Relaxed structures: BaSb

One point defect at a time was put into BaSb: Sb vacancy (site 1 of 2); Sb vacancy (site 2 of 2); Ba vacancy (site 2 of 2). The perfect cell has 36 atoms. Its lattice was held, and the atoms relaxed.

A neutral Sb vacancy (site 1 of 2) in BaSb (P-62m), 36-atom cell, relaxed in r2SCAN:
{"group": "R3m", "cell": {"a": 16.143, "c": 20.927}, "sites": [["Ba", "9b", 0.1017, 0.2034, 0.6721], ["Ba", "9b", 0.1043, 0.2086, 0.3306], ["Ba", "9b", 0.1077, 0.2155, 0.9992], ["Ba", "9b", 0.2102, 0.4205, 0.4978], ["Ba", "9b", 0.2147, 0.4294, 0.8312], ["Ba", "9b", 0.2164, 0.4329, 0.1668], ["Sb", "3a", 0, 0, 0.0908], ["Sb", "3a", 0, 0, 0.2285], ["Sb", "3a", 0, 0, 0.4306], ["Sb", "3a", 0, 0, 0.5685], ["Sb", "3a", 0, 0, 0.7938], ["Sb", "18c", 0.0007, 0.3355, 0.2609], ["Sb", "18c", 0.0018, 0.3341, 0.0711]]}

A neutral Sb vacancy (site 1 of 2) in BaSb (P-62m), 36-atom cell, relaxed in PBEsol:
{"group": "R3m", "cell": {"a": 15.955, "c": 20.372}, "sites": [["Ba", "9b", 0.1023, 0.2046, 0.6724], ["Ba", "9b", 0.1052, 0.2104, 0.3307], ["Ba", "9b", 0.1076, 0.2152, 0.9982], ["Ba", "9b", 0.2109, 0.4217, 0.4977], ["Ba", "9b", 0.2156, 0.4312, 0.8316], ["Ba", "9b", 0.2172, 0.4345, 0.1666], ["Sb", "3a", 0, 0, 0.0907], ["Sb", "3a", 0, 0, 0.2315], ["Sb", "3a", 0, 0, 0.4284], ["Sb", "3a", 0, 0, 0.5698], ["Sb", "3a", 0, 0, 0.7927], ["Sb", "18c", 0.0009, 0.3358, 0.2591], ["Sb", "18c", 0.0021, 0.3335, 0.0728]]}

A neutral Sb vacancy (site 2 of 2) in BaSb (P-62m), 36-atom cell, relaxed in r2SCAN:
{"group": "R3", "cell": {"a": 16.143, "c": 20.927}, "sites": [["Ba", "9b", 0.0888, 0.5451, 0.3357], ["Ba", "9b", 0.0969, 0.5487, 0.0021], ["Ba", "9b", 0.1003, 0.5507, 0.6665], ["Ba", "9b", 0.2042, 0.0991, 0.8284], ["Ba", "9b", 0.2092, 0.1018, 0.1693], ["Ba", "9b", 0.2167, 0.1049, 0.5002], ["Sb", "3a", 0, 0, 0.0697], ["Sb", "3a", 0, 0, 0.2714], ["Sb", "3a", 0, 0, 0.4093], ["Sb", "3a", 0, 0, 0.7085], ["Sb", "3a", 0, 0, 0.9316], ["Sb", "9b", 0.0007, 0.3322, 0.0916], ["Sb", "9b", 0.0008, 0.6683, 0.0977], ["Sb", "9b", 0.0019, 0.3341, 0.5764], ["Sb", "9b", 0.002, 0.6685, 0.5702]]}

A neutral Sb vacancy (site 2 of 2) in BaSb (P-62m), 36-atom cell, relaxed in PBEsol:
{"group": "R3", "cell": {"a": 15.955, "c": 20.372}, "sites": [["Ba", "9b", 0.0904, 0.5463, 0.0023], ["Ba", "9b", 0.0986, 0.5501, 0.6684], ["Ba", "9b", 0.102, 0.552, 0.3333], ["Ba", "9b", 0.2057, 0.0997, 0.4949], ["Ba", "9b", 0.2111, 0.1025, 0.8359], ["Ba", "9b", 0.2169, 0.1047, 0.1675], ["Sb", "3a", 0, 0, 0.0763], ["Sb", "3a", 0, 0, 0.3772], ["Sb", "3a", 0, 0, 0.5968], ["Sb", "3a", 0, 0, 0.7385], ["Sb", "3a", 0, 0, 0.9352], ["Sb", "9b", 0.0004, 0.665, 0.4294], ["Sb", "9b", 0.0007, 0.3353, 0.4227], ["Sb", "9b", 0.0021, 0.3343, 0.2452], ["Sb", "9b", 0.0022, 0.6687, 0.2385]]}

A neutral Ba vacancy (site 2 of 2) in BaSb (P-62m), 36-atom cell, spin-polarized, relaxed in r2SCAN:
35
Lattice="9.3204 0 6.9755 -4.6602 8.0717 6.9755 -4.6602 -8.0717 6.9755" pbc="T T T"
Sb -0.017 0 1.996
Sb -0.003 0 4.857
Ba -1.482 -2.469 6.947
Ba 2.95 0 6.891
Ba -1.482 2.469 6.947
Sb -0.03 -5.272 8.412
Sb -4.684 -2.712 8.401
Sb -4.684 2.712 8.401
Sb -0.03 5.272 8.412
Sb 4.637 -2.695 8.476
Sb 4.637 2.695 8.476
Sb -0.012 0 9.043
Ba -3 -5.219 10.442
Ba 6.024 0 10.423
Ba -3 5.219 10.442
Ba 1.603 -2.845 10.474
Ba -3.331 0 10.462
Ba 1.603 2.845 10.474
Sb -0.05 0 11.904
Sb -4.654 -2.715 12.479
Sb 4.64 -2.681 12.453
Sb -4.654 2.715 12.479
Sb 4.64 2.681 12.453
Sb -0.069 -5.268 12.559
Sb -0.069 5.268 12.559
Ba 3.159 -5.569 13.845
Ba 3.159 5.569 13.845
Ba 2.917 0 13.916
Ba -1.513 -2.448 14.081
Ba -6.259 0 14.097
Ba -1.513 2.448 14.081
Sb 0.175 0 16.124
Ba 1.707 -2.933 17.448
Ba 1.707 2.933 17.448
Sb 0.242 0 18.879

A neutral Ba vacancy (site 2 of 2) in BaSb (P-62m), 36-atom cell, spin-polarized, relaxed in PBEsol:
35
Lattice="9.2114 0 6.7907 -4.6057 7.9773 6.7907 -4.6057 -7.9773 6.7907" pbc="T T T"
Sb -0.026 0 1.896
Sb -0.001 0 4.758
Ba 2.942 0 6.702
Ba -1.473 -2.463 6.75
Ba -1.473 2.463 6.75
Sb -0.031 -5.203 8.25
Sb -4.63 -2.696 8.187
Sb -4.63 2.696 8.187
Sb -0.031 5.203 8.25
Sb 4.586 -2.665 8.287
Sb 4.586 2.665 8.287
Sb -0.012 0 8.753
Ba 5.975 0 10.141
Ba -3.001 -5.164 10.163
Ba 1.571 -2.776 10.198
Ba -3.278 0 10.17
Ba 1.571 2.776 10.198
Ba -3.001 5.164 10.163
Sb -0.062 0 11.612
Sb -4.577 -2.662 12.144
Sb 4.587 -2.666 12.066
Sb -4.577 2.662 12.144
Sb 4.587 2.666 12.066
Sb -0.106 -5.174 12.194
Sb -0.106 5.174 12.194
Ba 3.1 -5.513 13.44
Ba 3.1 5.513 13.44
Ba 2.909 0 13.534
Ba -6.16 0 13.747
Ba -1.491 -2.398 13.754
Ba -1.491 2.398 13.754
Sb 0.19 0 15.665
Ba 1.703 -2.848 16.99
Ba 1.703 2.848 16.99
Sb 0.271 0 18.458
